Relaxed structures: Fe4Co3

Films of Fe4Co3 with (100) faces were cut to different thicknesses. Each has the bulk's composition, and bare surfaces. The in-plane lattice was held at the bulk's, and all atoms relaxed.

The (100) surface of Fe4Co3 (I4/mmm), 4.2 Å film, spin-polarized, relaxed in r2SCAN:
21
Lattice="20.0007 0 0 0 2.8331 0 0 0 15.8012" pbc="T T F"
Fe 1.378 1.417 6.51
Co 7.154 1.417 6.547
Co 10 1.417 6.539
Co 12.847 1.417 6.547
Fe 18.622 1.417 6.51
Fe 4.292 1.417 6.572
Fe 15.709 1.417 6.572
Co 0 0 7.901
Co 2.818 0 7.901
Fe 5.832 0 7.901
Fe 8.609 0 7.901
Fe 11.392 0 7.901
Fe 14.169 0 7.901
Co 17.183 0 7.901
Fe 4.292 1.417 9.23
Fe 15.709 1.417 9.23
Fe 1.378 1.417 9.292
Co 7.154 1.417 9.255
Co 10 1.417 9.262
Co 12.847 1.417 9.255
Fe 18.622 1.417 9.292

The (100) surface of Fe4Co3 (I4/mmm), 4.2 Å film, spin-polarized, relaxed in PBEsol:
21
Lattice="19.6634 0 0 0 2.8012 0 0 0 15.8012" pbc="T T F"
Fe 1.383 1.401 6.521
Fe 4.17 1.401 6.527
Fe 15.493 1.401 6.527
Fe 18.28 1.401 6.521
Co 6.995 1.401 6.609
Co 9.832 1.401 6.604
Co 12.669 1.401 6.609
Co 0 0 7.901
Co 2.783 0 7.901
Fe 5.589 0 7.901
Fe 8.422 0 7.901
Fe 11.241 0 7.901
Fe 14.075 0 7.901
Co 16.881 0 7.901
Co 6.995 1.401 9.192
Co 9.832 1.401 9.197
Co 12.669 1.401 9.192
Fe 1.383 1.401 9.28
Fe 4.17 1.401 9.274
Fe 15.493 1.401 9.274
Fe 18.28 1.401 9.28

The (100) surface of Fe4Co3 (I4/mmm), 5.6 Å film, spin-polarized, relaxed in r2SCAN:
28
Lattice="20.0007 0 0 0 2.8331 0 0 0 17.2018" pbc="T T F"
Fe 1.437 1.417 6.541
Fe 4.317 1.417 6.542
Fe 15.683 1.417 6.542
Fe 18.563 1.417 6.541
Co 7.171 1.417 6.596
Co 10 1.417 6.61
Co 12.83 1.417 6.596
Co 0 0 7.81
Co 2.848 0 7.813
Fe 8.578 0 7.845
Fe 11.423 0 7.845
Co 17.152 0 7.813
Fe 5.758 0 7.859
Fe 14.243 0 7.859
Fe 4.243 1.417 9.342
Fe 15.758 1.417 9.342
Fe 1.423 1.417 9.357
Co 7.152 1.417 9.389
Co 10 1.417 9.392
Co 12.849 1.417 9.389
Fe 18.578 1.417 9.357
Co 0 0 10.592
Co 2.83 0 10.605
Co 17.171 0 10.605
Fe 5.683 0 10.66
Fe 8.563 0 10.661
Fe 11.438 0 10.661
Fe 14.318 0 10.66

The (100) surface of Fe4Co3 (I4/mmm), 5.6 Å film, spin-polarized, relaxed in PBEsol:
28
Lattice="19.6634 0 0 0 2.8012 0 0 0 17.2018" pbc="T T F"
Fe 1.397 1.401 6.572
Fe 4.229 1.401 6.56
Co 7.04 1.401 6.608
Co 9.832 1.401 6.607
Co 12.624 1.401 6.608
Fe 15.434 1.401 6.56
Fe 18.267 1.401 6.572
Fe 8.425 0 7.842
Fe 11.238 0 7.842
Co 0 0 7.87
Co 2.8 0 7.858
Fe 5.623 0 7.86
Fe 14.041 0 7.86
Co 16.863 0 7.858
Fe 4.209 1.401 9.342
Co 7.031 1.401 9.343
Co 9.832 1.401 9.332
Co 12.632 1.401 9.343
Fe 15.454 1.401 9.342
Fe 1.406 1.401 9.36
Fe 18.257 1.401 9.36
Co 0 0 10.595
Co 2.792 0 10.594
Fe 5.603 0 10.641
Fe 8.435 0 10.629
Fe 11.228 0 10.629
Fe 14.061 0 10.641
Co 16.871 0 10.594

The (100) surface of Fe4Co3 (I4/mmm), 7.0 Å film, spin-polarized, relaxed in r2SCAN:
35
Lattice="20.0007 0 0 0 2.8331 0 0 0 18.6024" pbc="T T F"
Fe 1.284 1.417 6.462
Fe 4.237 1.417 6.549
Fe 15.763 1.417 6.549
Fe 18.717 1.417 6.462
Co 7.154 1.417 6.561
Co 10 1.417 6.56
Co 12.847 1.417 6.561
Co 0 0 7.902
Co 2.814 0 7.85
Fe 5.773 0 7.863
Fe 8.589 0 7.852
Fe 11.412 0 7.852
Fe 14.227 0 7.863
Co 17.186 0 7.85
Fe 1.428 1.417 9.301
Fe 4.231 1.417 9.301
Co 7.153 1.417 9.301
Co 10 1.417 9.301
Co 12.848 1.417 9.301
Fe 15.77 1.417 9.301
Fe 18.573 1.417 9.301
Co 0 0 10.7
Fe 5.773 0 10.74
Fe 14.227 0 10.74
Co 2.814 0 10.752
Fe 8.589 0 10.75
Fe 11.412 0 10.75
Co 17.186 0 10.752
Co 7.154 1.417 12.041
Co 10 1.417 12.042
Co 12.847 1.417 12.041
Fe 1.284 1.417 12.14
Fe 4.237 1.417 12.053
Fe 15.763 1.417 12.053
Fe 18.717 1.417 12.14

The (100) surface of Fe4Co3 (I4/mmm), 7.0 Å film, spin-polarized, relaxed in PBEsol:
35
Lattice="19.6634 0 0 0 2.8012 0 0 0 18.6024" pbc="T T F"
Fe 1.365 1.401 6.54
Fe 4.213 1.401 6.544
Fe 15.45 1.401 6.544
Fe 18.299 1.401 6.54
Co 7.032 1.401 6.612
Co 9.832 1.401 6.607
Co 12.631 1.401 6.612
Co 0 0 7.9
Co 2.802 0 7.877
Fe 5.63 0 7.885
Fe 8.435 0 7.872
Fe 11.229 0 7.872
Fe 14.033 0 7.885
Co 16.862 0 7.877
Fe 1.408 1.401 9.301
Fe 4.189 1.401 9.301
Co 7.02 1.401 9.301
Co 9.832 1.401 9.301
Co 12.644 1.401 9.301
Fe 15.474 1.401 9.301
Fe 18.256 1.401 9.301
Co 0 0 10.703
Co 2.802 0 10.726
Fe 5.63 0 10.717
Fe 8.435 0 10.73
Fe 11.229 0 10.73
Fe 14.033 0 10.717
Co 16.862 0 10.726
Co 7.032 1.401 11.991
Co 9.832 1.401 11.995
Co 12.631 1.401 11.991
Fe 1.365 1.401 12.062
Fe 4.213 1.401 12.059
Fe 15.45 1.401 12.059
Fe 18.299 1.401 12.062
